Relaxed structures: HgTe

In HgTe, one Hg atom in 12 was replaced by Fe, Co or Ge. All runs used one cell of 24 atoms, in which the atoms and the lattice relaxed.

HgTe (P3221), relaxed in BEEF-vdW (VASP):
{"group": "P3_221", "cell": {"a": 4.849, "c": 10.61}, "sites": [["Hg", "3a", 0, 0.2896, "1/3"], ["Te", "3b", 0, 0.4987, "5/6"]]}

Fe substituting for Hg in HgTe (P3221), 1 in 12, spin-polarized, relaxed in HSE06 (our DFT code):
24
Lattice="4.8615 -7.8131 0.2274 4.8615 7.8131 -0.2274 0 -0.2982 10.3809" pbc="T T T"
Hg 4.118 -1.216 0.035
Hg 6.661 2.765 -0.037
Te 4.83 3.825 1.619
Te 2.383 -0.05 1.73
Te 7.315 -0.05 1.73
Te 4.83 -3.924 1.841
Hg 4.118 1.117 3.426
Hg 6.435 5.052 3.4
Hg 6.661 -2.864 3.497
Hg 4.186 -6.798 3.714
Te 6.01 1.868 5.189
Te 8.437 -2.053 5.336
Te 3.433 -1.929 5.393
Te 5.995 -5.989 5.507
Hg 4.109 3.654 6.804
Fe 1.869 -0.199 6.921
Hg 6.407 -0.199 6.921
Hg 4.109 -4.051 7.037
Te 5.995 5.591 8.335
Te 3.433 1.531 8.449
Te 8.437 1.656 8.505
Te 6.01 -2.266 8.652
Hg 4.186 6.4 10.128
Hg 6.435 -5.449 10.441

Fe substituting for Hg in HgTe (P3221), 1 in 12, spin-polarized, relaxed in PBEsol (our DFT code):
24
Lattice="4.5129 -7.6592 0.0772 4.5129 7.6592 -0.0772 0 -0.0991 10.147" pbc="T T T"
Hg 3.709 -1.413 0.027
Hg 6.02 2.525 -0.011
Te 4.255 3.832 1.588
Te 2.032 -0.017 1.691
Te 6.549 -0.017 1.691
Te 4.255 -3.865 1.795
Hg 6.02 -2.558 3.394
Hg 8.286 1.212 3.419
Hg 3.709 1.38 3.355
Hg 5.882 5.195 3.357
Te 7.952 -1.78 5.137
Te 5.749 2.069 5.05
Te 3.358 -1.683 5.197
Te 1.23 1.834 5.209
Hg 3.927 3.746 6.746
Hg 3.927 -3.878 6.784
Fe 2.006 -0.066 6.765
Hg 6.011 -0.066 6.765
Te 1.23 -1.966 8.321
Te 3.358 1.551 8.332
Te 7.952 1.648 8.393
Te 5.749 -2.201 8.479
Hg 8.286 -1.344 10.11
Hg 5.882 -5.327 10.172

Fe substituting for Hg in HgTe (P3221), 1 in 12, spin-polarized, relaxed in r2SCAN (our DFT code):
24
Lattice="4.7684 -7.8028 0.1839 4.7684 7.8028 -0.1839 0 -0.2399 10.3869" pbc="T T T"
Hg 4.029 -1.256 0.038
Hg 6.497 2.747 -0.044
Te 4.679 3.851 1.614
Te 2.3 -0.04 1.731
Te 7.126 -0.04 1.731
Te 4.679 -3.931 1.848
Hg 4.029 1.176 3.424
Hg 6.299 5.093 3.409
Hg 6.497 -2.827 3.506
Hg 4.094 -6.767 3.686
Te 5.952 1.92 5.181
Te 8.312 -2 5.315
Te 3.404 -1.857 5.374
Te 5.938 -5.981 5.483
Hg 3.993 3.677 6.821
Fe 1.907 -0.16 6.925
Hg 6.251 -0.16 6.925
Hg 3.993 -3.997 7.028
Te 5.938 5.661 8.366
Te 3.404 1.537 8.476
Te 8.312 1.68 8.534
Te 5.952 -2.24 8.669
Hg 4.094 6.447 10.163
Hg 6.299 -5.413 10.44

Fe substituting for Hg in HgTe (P3221), 1 in 12, spin-polarized, relaxed in BEEF-vdW (VASP):
24
Lattice="4.9575 -7.9881 0.2156 4.9575 7.9881 -0.2156 0 -0.2836 10.5744" pbc="T T T"
Hg 6.805 2.836 -0.03
Hg 4.243 -1.269 0.075
Te 4.909 3.95 1.632
Te 2.424 -0.047 1.762
Te 7.449 -0.047 1.762
Te 4.909 -4.045 1.893
Hg 4.243 1.175 3.45
Hg 6.524 5.241 3.48
Hg 6.805 -2.93 3.555
Hg 4.297 -6.999 3.803
Te 6.175 1.941 5.271
Te 8.631 -2.085 5.433
Te 3.545 -1.902 5.476
Te 6.117 -6.263 5.725
Hg 4.003 3.688 6.89
Fe 2.062 -0.189 7.05
Hg 6.457 -0.189 7.05
Hg 4.003 -4.066 7.209
Te 6.117 5.884 8.374
Te 3.545 1.524 8.624
Te 8.631 1.707 8.666
Te 6.175 -2.319 8.829
Hg 4.297 6.621 10.296
Hg 6.524 -5.619 10.619

Fe substituting for Hg in HgTe (P3221), 1 in 12, spin-polarized, relaxed in r2SCAN+rVV10 (our DFT code):
24
Lattice="4.5999 -7.7274 0.1149 4.5999 7.7274 -0.1149 0 -0.1486 10.274" pbc="T T T"
Hg 3.824 -1.341 0.024
Hg 6.187 2.625 -0.033
Te 4.412 3.841 1.609
Te 2.138 -0.025 1.712
Te 6.762 -0.025 1.712
Te 4.412 -3.89 1.816
Hg 3.824 1.291 3.401
Hg 6.048 5.146 3.372
Hg 6.187 -2.674 3.458
Hg 8.484 1.149 3.457
Te 5.812 2.002 5.121
Te 8.077 -1.881 5.22
Te 1.202 1.883 5.223
Te 3.368 -1.769 5.261
Fe 1.907 -0.099 6.849
Hg 6.102 -0.099 6.849
Hg 3.929 3.729 6.805
Hg 3.929 -3.927 6.893
Te 3.368 1.571 8.437
Te 1.202 -2.081 8.475
Te 8.077 1.683 8.478
Te 5.812 -2.2 8.577
Hg 8.484 -1.347 10.241
Hg 6.048 -5.344 10.326

Co substituting for Hg in HgTe (P3221), 1 in 12, spin-polarized, relaxed in HSE06 (our DFT code):
24
Lattice="4.8706 -7.7835 0.223 4.8706 7.7835 -0.223 0 -0.2921 10.365" pbc="T T T"
Hg 4.133 -1.227 0.045
Hg 6.674 2.764 -0.016
Te 4.83 3.83 1.618
Te 2.39 -0.049 1.728
Te 7.338 -0.049 1.728
Te 4.83 -3.927 1.837
Hg 4.133 1.129 3.41
Hg 6.407 5.07 3.42
Hg 6.674 -2.862 3.471
Hg 4.208 -6.805 3.726
Te 6.024 1.873 5.178
Te 8.437 -2.046 5.316
Te 3.438 -1.909 5.385
Te 5.997 -6.022 5.55
Hg 4.117 3.641 6.794
Co 1.963 -0.195 6.91
Hg 6.417 -0.195 6.91
Hg 4.117 -4.031 7.026
Te 5.997 5.633 8.27
Te 3.438 1.52 8.435
Te 8.437 1.656 8.504
Te 6.024 -2.262 8.642
Hg 4.208 6.415 10.094
Hg 6.407 -5.459 10.4

Co substituting for Hg in HgTe (P3221), 1 in 12, spin-polarized, relaxed in PBEsol (our DFT code):
24
Lattice="4.5199 -7.629 0.0838 4.5199 7.629 -0.0838 0 -0.1078 10.1114" pbc="T T T"
Hg 3.721 -1.403 0.021
Hg 6.025 2.528 -0.02
Te 4.25 3.824 1.566
Te 2.036 -0.018 1.685
Te 6.562 -0.018 1.685
Te 4.25 -3.86 1.804
Hg 3.721 1.367 3.35
Hg 5.892 5.164 3.344
Hg 6.025 -2.564 3.391
Hg 8.321 1.169 3.42
Te 5.763 2.068 5.033
Te 7.959 -1.786 5.119
Te 3.326 -1.641 5.209
Te 1.24 1.784 5.226
Hg 3.938 -3.868 6.735
Co 2.013 -0.072 6.741
Hg 6.035 -0.072 6.741
Hg 3.938 3.724 6.747
Te 1.24 -1.928 8.256
Te 3.326 1.498 8.273
Te 5.763 -2.211 8.449
Te 7.959 1.642 8.363
Hg 5.892 -5.308 10.138
Hg 8.321 -1.312 10.062

Co substituting for Hg in HgTe (P3221), 1 in 12, spin-polarized, relaxed in r2SCAN (our DFT code):
24
Lattice="4.7846 -7.7719 0.1855 4.7846 7.7719 -0.1855 0 -0.2418 10.3639" pbc="T T T"
Hg 4.053 -1.264 0.049
Hg 6.525 2.751 -0.024
Te 4.691 3.857 1.609
Te 2.314 -0.04 1.727
Te 7.161 -0.04 1.727
Te 4.691 -3.938 1.846
Hg 4.053 1.183 3.405
Hg 6.276 5.117 3.427
Hg 6.525 -2.832 3.478
Hg 4.128 -6.777 3.699
Te 5.973 1.921 5.166
Te 8.321 -1.997 5.299
Te 3.414 -1.84 5.367
Te 1.161 1.744 5.351
Hg 4.004 3.662 6.813
Co 2 -0.161 6.909
Hg 6.264 -0.161 6.909
Hg 4.004 -3.984 7.005
Te 1.161 -2.067 8.467
Te 3.414 1.518 8.452
Te 8.321 1.675 8.52
Te 5.973 -2.244 8.652
Hg 4.128 6.455 10.119
Hg 6.276 -5.44 10.392

Co substituting for Hg in HgTe (P3221), 1 in 12, spin-polarized, relaxed in BEEF-vdW (VASP):
24
Lattice="4.9642 -7.9334 0.2309 4.9642 7.9334 -0.2309 0 -0.3027 10.5607" pbc="T T T"
Hg 6.795 2.823 -0.06
Hg 4.244 -1.254 0.06
Te 4.9 3.924 1.604
Te 2.43 -0.05 1.76
Te 7.469 -0.05 1.76
Te 4.9 -4.025 1.917
Hg 4.244 1.153 3.46
Hg 6.545 5.17 3.461
Hg 6.795 -2.923 3.581
Hg 4.32 -6.965 3.813
Te 6.187 1.93 5.262
Te 8.634 -2.073 5.437
Te 3.487 -1.855 5.514
Te 1.187 1.704 5.497
Hg 4.064 3.655 6.896
Co 2.033 -0.202 7.04
Hg 6.483 -0.202 7.04
Hg 4.064 -4.059 7.185
Te 1.187 -2.108 8.584
Te 3.487 1.451 8.566
Te 8.634 1.669 8.644
Te 6.187 -2.333 8.819
Hg 4.32 6.562 10.268
Hg 6.545 -5.573 10.62

Co substituting for Hg in HgTe (P3221), 1 in 12, spin-polarized, relaxed in r2SCAN+rVV10 (our DFT code):
24
Lattice="4.6177 -7.7026 0.1195 4.6177 7.7026 -0.1195 0 -0.1546 10.2474" pbc="T T T"
Hg 3.84 -1.35 0.029
Hg 6.22 2.644 -0.017
Te 4.426 3.849 1.602
Te 2.15 -0.026 1.708
Te 6.797 -0.026 1.708
Te 4.426 -3.9 1.814
Hg 6.22 -2.696 3.433
Hg 3.84 1.299 3.387
Hg 6.025 5.171 3.391
Hg 8.539 1.102 3.467
Te 5.832 2.002 5.103
Te 8.082 -1.885 5.208
Te 3.379 -1.759 5.255
Te 1.198 1.805 5.269
Co 2.01 -0.103 6.832
Hg 6.105 -0.103 6.832
Hg 3.959 3.717 6.802
Hg 3.959 -3.923 6.861
Te 1.198 -2.011 8.394
Te 3.379 1.553 8.408
Te 8.082 1.679 8.455
Te 5.832 -2.208 8.56
Hg 8.539 -1.308 10.196
Hg 6.025 -5.377 10.272

Ge substituting for Hg in HgTe (P3221), 1 in 12, relaxed in HSE06 (our DFT code):
24
Lattice="4.8835 -7.6953 0.3797 4.8835 7.6953 -0.3797 0 -0.498 10.5362" pbc="T T T"
Hg 4.198 6.48 -0.291
Hg 6.768 2.81 -0.131
Hg 4.175 -1.194 0.063
Te 4.902 3.626 1.648
Te 2.399 -0.083 1.756
Te 7.327 -0.083 1.756
Te 4.902 -3.792 1.864
Hg 4.175 1.028 3.449
Hg 6.437 4.958 3.412
Hg 6.768 -2.976 3.643
Hg 4.198 -6.646 3.803
Te 6.037 1.72 5.268
Te 6.066 -5.729 5.462
Te 8.511 -2.092 5.5
Te 3.307 -1.913 5.665
Hg 4.283 3.49 6.872
Ge 1.405 -0.332 7.024
Hg 6.473 -0.332 7.024
Hg 4.283 -4.154 7.176
Te 3.307 1.249 8.383
Te 8.511 1.428 8.548
Te 6.066 5.065 8.586
Te 6.037 -2.384 8.781
Hg 6.437 -5.622 10.636

Ge substituting for Hg in HgTe (P3221), 1 in 12, relaxed in PBEsol (our DFT code):
24
Lattice="4.5323 -7.5796 0.2111 4.5323 7.5796 -0.2111 0 -0.2708 10.3049" pbc="T T T"
Hg 6.145 2.575 -0.07
Hg 3.792 -1.388 0.061
Te 4.307 3.687 1.629
Te 2.075 -0.045 1.717
Te 6.617 -0.045 1.717
Te 4.307 -3.777 1.806
Hg 5.938 5.131 3.311
Hg 3.792 1.297 3.374
Hg 6.145 -2.665 3.505
Hg 3.818 -6.398 3.623
Te 5.773 1.929 5.14
Te 5.81 -5.48 5.204
Te 8.036 -1.791 5.287
Te 3.292 -1.727 5.4
Hg 3.951 3.615 6.778
Ge 1.428 -0.181 6.87
Hg 5.995 -0.181 6.87
Hg 3.951 -3.976 6.962
Te 3.292 1.366 8.34
Te 8.036 1.43 8.453
Te 5.81 5.119 8.535
Te 5.773 -2.29 8.599
Hg 3.818 6.037 10.117
Hg 5.938 -5.492 10.429

Ge substituting for Hg in HgTe (P3221), 1 in 12, relaxed in r2SCAN (our DFT code):
24
Lattice="4.7874 -7.7014 0.3456 4.7874 7.7014 -0.3456 0 -0.4513 10.5427" pbc="T T T"
Hg 4.111 6.508 -0.291
Hg 6.585 2.771 -0.124
Hg 4.08 -1.25 0.072
Te 4.73 3.659 1.648
Te 2.312 -0.075 1.757
Te 7.147 -0.075 1.757
Te 4.73 -3.809 1.866
Hg 4.08 1.1 3.442
Hg 6.3 5.019 3.394
Hg 6.585 -2.921 3.638
Hg 4.111 -6.659 3.805
Te 5.967 1.772 5.266
Te 6.006 -5.706 5.438
Te 8.37 -2.026 5.47
Te 3.323 -1.896 5.613
Hg 4.168 3.55 6.884
Ge 1.457 -0.301 7.028
Hg 6.278 -0.301 7.028
Hg 4.168 -4.152 7.173
Te 3.323 1.295 8.444
Te 8.37 1.424 8.587
Te 6.006 5.105 8.619
Te 5.967 -2.374 8.791
Hg 6.3 -5.621 10.663

Ge substituting for Hg in HgTe (P3221), 1 in 12, relaxed in BEEF-vdW (VASP):
24
Lattice="4.9572 -7.8843 0.3878 4.9572 7.8843 -0.3878 0 -0.5104 10.7573" pbc="T T T"
Hg 4.277 6.665 -0.322
Hg 6.83 2.834 -0.135
Hg 4.239 -1.225 0.06
Te 4.925 3.721 1.67
Te 2.413 -0.085 1.793
Te 7.429 -0.085 1.793
Te 4.925 -3.892 1.916
Hg 4.239 1.055 3.525
Hg 6.55 5.074 3.45
Hg 6.83 -3.004 3.721
Hg 4.277 -6.835 3.908
Te 6.161 1.781 5.373
Te 6.195 -5.875 5.597
Te 8.653 -2.111 5.598
Te 3.423 -1.962 5.747
Hg 4.274 3.602 7.008
Ge 1.506 -0.34 7.172
Hg 6.487 -0.34 7.172
Hg 4.274 -4.282 7.335
Te 3.423 1.281 8.596
Te 8.653 1.43 8.745
Te 6.195 5.194 8.746
Te 6.161 -2.461 8.97
Hg 6.55 -5.755 10.893

Ge substituting for Hg in HgTe (P3221), 1 in 12, relaxed in r2SCAN+rVV10 (our DFT code):
24
Lattice="4.6293 -7.6251 0.2702 4.6293 7.6251 -0.2702 0 -0.3491 10.423" pbc="T T T"
Hg 3.91 -1.328 0.068
Te 4.463 3.67 1.633
Te 2.172 -0.058 1.737
Te 6.83 -0.058 1.737
Te 4.463 -3.786 1.842
Hg 6.08 5.079 3.33
Hg 3.91 1.211 3.406
Hg 6.297 -2.764 3.576
Hg 3.937 -6.522 3.718
Te 5.844 1.858 5.201
Te 5.885 -5.578 5.311
Te 8.152 -1.895 5.367
Te 3.298 -1.806 5.488
Hg 4.035 3.589 6.838
Ge 1.452 -0.233 6.949
Hg 6.101 -0.233 6.949
Hg 4.035 -4.054 7.059
Te 3.298 1.34 8.41
Te 8.152 1.429 8.53
Te 5.885 5.112 8.587
Te 5.844 -2.324 8.696
Hg 3.937 6.057 10.18
Hg 6.297 2.299 10.322
Hg 6.08 -5.545 10.568
